Trigonal ScInS2 from first principles

The starting structure is a calculated one from the Alexandria database (agm005113914).

How was it computed?
HSE06: hybrid DFT (VASP), gave the structure
r2SCAN: meta-GGA DFT (VASP), relaxed for itself
PBEsol+SOC: plane-wave DFT (GPAW), at the HSE06 geometry

Computing times, on virtual CPUs of a shared Intel Xeon server
Method | k-points | One run
HSE06 (VASP) | 4×4×4 | not given
r2SCAN (VASP) | 9×9×9 | not given
PBEsol+SOC (GPAW) | 9×9×9 | 12 min on 2 CPUs
SCAN (GPAW) | 9×9×9 | 16 min on 2 CPUs
TASK (GPAW) | 9×9×9 | 8.8 min on 2 CPUs
r2SCANh (VASP) | 5×5×5 | not given
One run is the wall time to compute the 4-atom cell from scratch, at fixed geometry with those k-points, plus any analysis of its bands, orbitals and charges, which differs between methods. Semilocal runs correct the energies, forces and stresses of HSE06 (VASP) for a coarse k-mesh, and a single run's time leaves them out.

The formation energy's elemental references include the S8 molecule. The HSE06 k-mesh is coarse, which can put its gap about 0.05 eV off.

Where are the atoms?
The crystal is trigonal (R3m). Its primitive cell in JSON:
{"lattice_angstrom": [[-3.7332, 0.0, 0.0], [1.8666, -3.233, 0.0], [1.8666, 1.0777, 7.5415]], "species": ["S", "S", "Sc", "In"], "fractional": [[0.2073, 0.6037, 0.811], [0.7948, 0.3974, 0.1921], [0.0, 0.0, 0.9999], [0.6613, 0.8307, 0.492]]}

Sc has 6 S at 2.58 to 2.60 Å; In has 6 S at 3.12 to 3.23 Å.

What is known of its stability?
At 0 K, PBEsol in the program Quantum ESPRESSO finds no imaginary vibration at the zone centre.

What does the calculation predict?
Property | HSE06 | r2SCAN | PBEsol+SOC
Band gap (eV) | 0.88 | 0.53 | 0.18
Formation energy (eV/atom) | −1.435 | −1.502 | n/a
Volume per atom (Å³) | 22.76 | 22.75 | n/a
Harmonic-mean electron mass (m_e) | n/a | 0.368 | n/a
Harmonic-mean hole mass (m_e) | n/a | 0.32 | n/a

In HSE06 the valence edge is mainly S p and In s; the conduction edge is mainly Sc d and In p.